InAl3P2SbAs (Cm)

This crystal was modelled from InAl3P2As2 (Cm; itself made from AlAs by substitution) by replacing 50% of the As by Sb in an ordered pattern.

Method
r2SCAN: meta-GGA DFT (VASP), gave the structure
HSE06: hybrid DFT (VASP), at the r2SCAN geometry
PBEsol: plane-wave DFT (VASP), relaxed for itself

Computing times, on virtual CPUs of a shared Intel Xeon server
Method | k-points | One run
r2SCAN (VASP) | 7×7×4 | 4.6 min on 2 CPUs
PBEsol (VASP) | 7×7×4 | 3.2 min on 1 CPU
rSCAN (VASP) | 7×7×4 | 8.6 min on 1 CPU
TASK (VASP) | 7×7×4 | 39 min on 1 CPU
HSE03 (VASP) | 4×4×2 | 3.8 min on 8 CPUs
HSE06 (VASP) | 4×4×2 | 3.7 min on 8 CPUs
One run is the wall time to compute the 8-atom cell from scratch, at fixed geometry with those k-points, plus any analysis of its bands, orbitals and charges, which differs between methods.

Spin-orbit coupling is left out of the properties listed below, though the crystal holds Sb. The formation energy's elemental references include orthorhombic P.

Structure
data_InAl3P2SbAs
_symmetry_space_group_name_H-M 'Cm'
_symmetry_Int_Tables_number 8
_cell_length_a 13.534
_cell_length_b 4.102
_cell_length_c 7.126
_cell_angle_alpha 90
_cell_angle_beta 99.99
_cell_angle_gamma 90
loop_
_atom_site_label
_atom_site_fract_x
_atom_site_fract_y
_atom_site_fract_z
Al1 0.4981 0 0.4991
Al2 0.253 0 0.7303
Al3 0.7613 0 0.2762
P1 0.9393 0 0.3334
P2 0.4299 0 0.7876
Sb1 0.1967 0 0.0648
As1 0.6844 0 0.5627
In1 0.9873 0 0.9958

Properties
Band gap (eV): r2SCAN gives 1.27, HSE06 gives 1.60, PBEsol gives 0.79
Formation energy (eV/atom): r2SCAN gives −0.491, PBEsol gives −0.323
Volume per atom (Å³): r2SCAN gives 24.35, PBEsol gives 24.23
Bulk modulus (GPa): r2SCAN gives 71, PBEsol gives 68

In r2SCAN the gap is direct; the conduction edge is mainly P s and In s. The tight-binding model GFN1-xTB has no result, as it failed a test of convergence.

Stability
At 0 K, PBEsol finds no imaginary vibration at the zone centre.